Tetragonal CaLa4Ag5 from first principles

The starting structure is a calculated one from the Alexandria database (agm003643868).

We optimised the atoms and lattice with plane-wave r2SCAN in our DFT code, keeping the symmetry. We then ran the hybrid HSE06 (our DFT code) on the result. For comparison we relaxed it with PBEsol (our DFT code) and the machine-learned potential PET-MAD-S 1.6.

Computing times, on virtual CPUs of a shared AMD EPYC server
Method | k-points | One run
r2SCAN (our DFT code) | 9×9×2 | 57 s on 1 CPU
r2SCAN (VASP) | 9×9×2 | not given
PBEsol (our DFT code) | 9×9×2 | 60 s on 1 CPU
HSE06 (our DFT code) | 9×9×2 | 46 s on 8 CPUs
HISS (our DFT code) | 9×9×2 | 48 s on 8 CPUs
PET-MAD-S 1.6 | n/a | under 1 s on 1 CPU
One run is the wall time to compute the 10-atom cell from scratch, at fixed geometry with those k-points, plus any analysis of its bands, orbitals and charges, which differs between methods.

HSE06 tends to make a metal's bands too wide and its moments too large, so a GGA is often nearer to measurement. The density of states is a broadened average over interpolated bands, and can be 20% or more from the value at the Fermi level itself.

{"space_group": "P4/mmm (No. 123)", "abc_angstrom": [3.788, 3.788, 19.023], "angles": [90, 90, 90], "sites": [["Ca", "1a", 0, 0, 0], ["Ag", "1d", 0.5, 0.5, 0.5], ["Ag", "2h", 0.5, 0.5, 0.0964], ["Ag", "2h", 0.5, 0.5, 0.2974], ["La", "2g", 0, 0, 0.1963], ["La", "2g", 0, 0, 0.3988]]}

Property | Method and value
Formation energy (eV/atom) | r2SCAN gives −0.267, PBEsol gives −0.239, PET-MAD-S 1.6 gives −0.268
Volume per atom (Å³) | r2SCAN gives 27.29, PBEsol gives 26.03, PET-MAD-S 1.6 gives 27.01
Bulk modulus (GPa) | PBEsol gives 53, PET-MAD-S 1.6 gives 47
Density of states at E_F (states/eV per atom) | r2SCAN gives 0.84, HSE06 gives 0.66, PBEsol gives 1.01
Highest phonon at Γ (cm⁻¹) | PBEsol gives 167, PET-MAD-S 1.6 gives 157

It has no band gap in r2SCAN. It has none in HSE06 or HISS either.

At 0 K, PBEsol finds no imaginary vibration at the zone centre, though PET-MAD-S 1.6 finds a vibration that is very soft or unstable.